Relaxed structures: TaNbW2

In TaNbW2, every W atom was replaced by Mo or Re. Each began in the structure of TaNbW2, and the atoms and the lattice relaxed within its symmetry.

TaNbW2 (C2/m), relaxed in PBEsol (VASP):
{"group": "C2/m", "cell": {"a": 5.557, "b": 9.055, "c": 2.783, "beta": 109.74}, "sites": [["Nb", "2b", 0, 0.5, 0], ["Ta", "2a", 0, 0, 0], ["W", "4f", 0.25, 0.25, 0.5]]}
